Computed properties of GdLuNi4Al10 (C2/m)

This crystal was built from LaNi2Al5 (Immm) by replacing La by Lu, then replacing 50% of the Lu by Gd in an ordered pattern.

PBEsol: plane-wave DFT (VASP), gave the structure
SevenNet-l3i5: machine-learned potential, relaxed for itself
r2SCAN: meta-GGA DFT (VASP), at the PBEsol geometry

Computing times, on virtual CPUs of a shared AMD EPYC server
Method | k-points | One run
PBEsol (VASP) | 6×6×5 | 20 min on 16 CPUs
r2SCAN (VASP) | 6×6×5 | 72 min on 16 CPUs
SevenNet-l3i5 | n/a | 1 s on 1 CPU
One run is the wall time to compute the 16-atom cell from scratch, at fixed geometry with those k-points, plus any analysis of its bands, orbitals and charges, which differs between methods.

PBEsol: Without U the 4f levels lie too near the Fermi level. r2SCAN: Without U the 4f levels lie too near the Fermi level. The density of states is a broadened average over interpolated bands, and can be 20% or more from the value at the Fermi level itself. The spins were started parallel, and another order may lie lower.

Property | PBEsol | SevenNet-l3i5 | r2SCAN
Formation energy (eV/atom) | −0.562 | −0.598 | n/a
Spin moment per atom (μB) | 0.44 | n/a | 0.44
Volume per atom (Å³) | 15.91 | 16.25 | n/a
Bulk modulus (GPa) | n/a | 98 | n/a
Density of states within 0.4 eV of E_F (states/eV per atom) | 0.38 | n/a | 0.31

It has no band gap in PBEsol.

At 0 K, SevenNet-l3i5 finds no imaginary vibration in a supercell of 64 atoms.

The crystal is monoclinic, C2/m (No. 12), with a = 8.059 Å, b = 9.330 Å, c = 7.714 Å, β = 118.6°. Its sites are Al 4i (0.498, 0, 0.249), 8j (0.189, 0.343, 0.096), 8j (0.310, 0.156, 0.407); Ni 8j (0.499, 0.247, 0.251); Gd 2a (0, 0, 0); Lu 2c (0, 0, 1/2).